Relaxed structures: KMg3CdP3

In KMg3CdP3, a fraction x of the K atoms was replaced by Rb. Every composition used one cell of 16 atoms with 2 of these sites, and the atoms and the lattice relaxed.

KMg3CdP3 (Pmm2), relaxed in HSE06 (VASP):
{"group": "Pmm2", "cell": {"a": 4.335, "b": 4.353, "c": 10.204}, "sites": [["Cd", "1b", 0, 0.5, 0.6586], ["K", "1a", 0, 0, 0.0012], ["Mg", "1b", 0, 0.5, 0.3354], ["Mg", "1c", 0.5, 0, 0.3349], ["Mg", "1c", 0.5, 0, 0.6595], ["P", "1a", 0, 0, 0.4911], ["P", "1d", 0.5, 0.5, 0.2105], ["P", "1d", 0.5, 0.5, 0.7926]]}

KMg3CdP3 (Pmm2), relaxed in LDA (SIESTA):
{"group": "Pmm2", "cell": {"a": 4.253, "b": 4.289, "c": 9.802}, "sites": [["Cd", "1b", 0, 0.5, 0.6641], ["K", "1a", 0, 0, 0.997], ["Mg", "1b", 0, 0.5, 0.3324], ["Mg", "1c", 0.5, 0, 0.3294], ["Mg", "1c", 0.5, 0, 0.6644], ["P", "1a", 0, 0, 0.4932], ["P", "1d", 0.5, 0.5, 0.1959], ["P", "1d", 0.5, 0.5, 0.8074]]}

RbKMg6Cd2P6 (Fmm2), relaxed in PBEsol (VASP):
{"group": "Fmm2", "cell": {"a": 8.618, "b": 8.687, "c": 20.241}, "sites": [["Cd", "8c", 0, 0.2499, 0.1703], ["K", "4a", 0, 0, 0.4999], ["Mg", "8c", 0, 0.25, 0.3321], ["Mg", "8d", 0.2499, 0, 0.67], ["Mg", "8d", 0.25, 0, 0.333], ["P", "4a", 0, 0, 0.2541], ["P", "4a", 0, 0, 0.7539], ["P", "8b", 0.25, 0.25, 0.1021], ["P", "8b", 0.25, 0.25, 0.3964], ["Rb", "4a", 0, 0, 0.0006]]}

RbKMg6Cd2P6 (Fmm2), relaxed in r2SCAN (VASP):
{"group": "Fmm2", "cell": {"a": 8.675, "b": 8.721, "c": 20.492}, "sites": [["Cd", "8c", 0, 0.2498, 0.171], ["K", "4a", 0, 0, 0.4996], ["Mg", "8c", 0, 0.25, 0.3316], ["Mg", "8d", 0.2498, 0, 0.6708], ["Mg", "8d", 0.25, 0, 0.3322], ["P", "4a", 0, 0, 0.2547], ["P", "4a", 0, 0, 0.7544], ["P", "8b", 0.25, 0.25, 0.1046], ["P", "8b", 0.25, 0.25, 0.3934], ["Rb", "4a", 0, 0, 0.0003]]}

RbKMg6Cd2P6 (Fmm2), relaxed in mBEEF (VASP):
{"group": "Fmm2", "cell": {"a": 8.657, "b": 8.695, "c": 20.649}, "sites": [["Cd", "8c", 0, 0.2499, 0.1714], ["K", "4a", 0, 0, 0.4987], ["Mg", "8c", 0, 0.25, 0.331], ["Mg", "8d", 0.2498, 0, 0.6719], ["Mg", "8d", 0.25, 0, 0.3316], ["P", "4a", 0, 0, 0.2551], ["P", "4a", 0, 0, 0.7548], ["P", "8b", 0.25, 0.25, 0.1062], ["P", "8b", 0.25, 0.25, 0.3919], ["Rb", "4a", 0, 0, 0.9998]]}

RbKMg6Cd2P6 (Fmm2), relaxed in LDA (SIESTA):
{"group": "Fmm2", "cell": {"a": 8.522, "b": 8.597, "c": 19.784}, "sites": [["Cd", "8c", 0, 0.2499, 0.6689], ["K", "4a", 0, 0, 0.5016], ["Mg", "8c", 0, 0.2499, 0.3329], ["Mg", "8d", 0.2499, 0, 0.1686], ["Mg", "8d", 0.2499, 0, 0.3344], ["P", "4a", 0, 0, 0.2535], ["P", "4a", 0, 0, 0.7532], ["P", "8b", 0.25, 0.25, 0.0982], ["P", "8b", 0.25, 0.25, 0.4002], ["Rb", "4a", 0, 0, 0.0013]]}

RbMg3CdP3 (Pmm2), relaxed in HSE06 (VASP):
{"group": "Pmm2", "cell": {"a": 4.351, "b": 4.369, "c": 10.38}, "sites": [["Cd", "1b", 0, 0.5, 0.6558], ["Mg", "1b", 0, 0.5, 0.3386], ["Mg", "1c", 0.5, 0, 0.3379], ["Mg", "1c", 0.5, 0, 0.6564], ["P", "1a", 0, 0, 0.4914], ["P", "1d", 0.5, 0.5, 0.2169], ["P", "1d", 0.5, 0.5, 0.7863], ["Rb", "1a", 0, 0, 0.0006]]}
